Pd4ZnBi (P-6m2)

Pd4ZnBi was modelled from Ni4ZnPb (P-6m2; itself made from Ni2In by substitution) by replacing Ni by Pd, then replacing Pb by Bi.

Method
r2SCAN: meta-GGA DFT (our DFT code), gave the structure
PBE: plane-wave DFT (VASP), relaxed for itself
PET-OMat-S: machine-learned potential, relaxed for itself

Computing times, on virtual CPUs of a shared Intel Xeon (Granite Rapids) server
Method | k-points | One run
r2SCAN (our DFT code) | 9×9×7 | 1.9 min on 1 CPU
r2SCAN (VASP) | 9×9×7 | not given
PBE (VASP) | 9×9×7 | not given
r2SCAN+SOC (our DFT code) | 9×9×7 | 10 min on 1 CPU
PET-OMat-S | n/a | under 1 s on 1 CPU
One run is the wall time to compute the 6-atom cell from scratch, at fixed geometry with those k-points, plus any analysis of its bands, orbitals and charges, which differs between methods.

A machine-learned potential finds that this structure, once disturbed, distorts and gains at least 55 meV per atom. The density of states is a broadened average over interpolated bands, and can be 20% or more from the value at the Fermi level itself.

Structure
data_Pd4ZnBi
_symmetry_space_group_name_H-M 'P-6m2'
_symmetry_Int_Tables_number 187
_cell_length_a 4.523
_cell_length_b 4.523
_cell_length_c 5.587
_cell_angle_alpha 90
_cell_angle_beta 90
_cell_angle_gamma 120
loop_
_atom_site_label
_atom_site_fract_x
_atom_site_fract_y
_atom_site_fract_z
Pd1 0 0 0.2419
Pd2 0.6667 0.3333 0.5
Pd3 0.3333 0.6667 0
Zn1 0.6667 0.3333 0
Bi1 0.3333 0.6667 0.5

Properties
Formation energy (eV/atom): r2SCAN gives −0.273, PBE gives −0.263, PET-OMat-S gives −0.279
Volume per atom (Å³): r2SCAN gives 16.50, PBE gives 17.02, PET-OMat-S gives 17.02
Bulk modulus (GPa): PET-OMat-S gives 122
Density of states at E_F (states/eV per atom): r2SCAN gives 0.49, PBE gives 0.56

It has no band gap in r2SCAN, and the states at the Fermi level are mainly Pd d.

Stability
At 0 K, PET-OMat-S finds it unstable, with imaginary vibration at the zone centre (down to 37i cm⁻¹).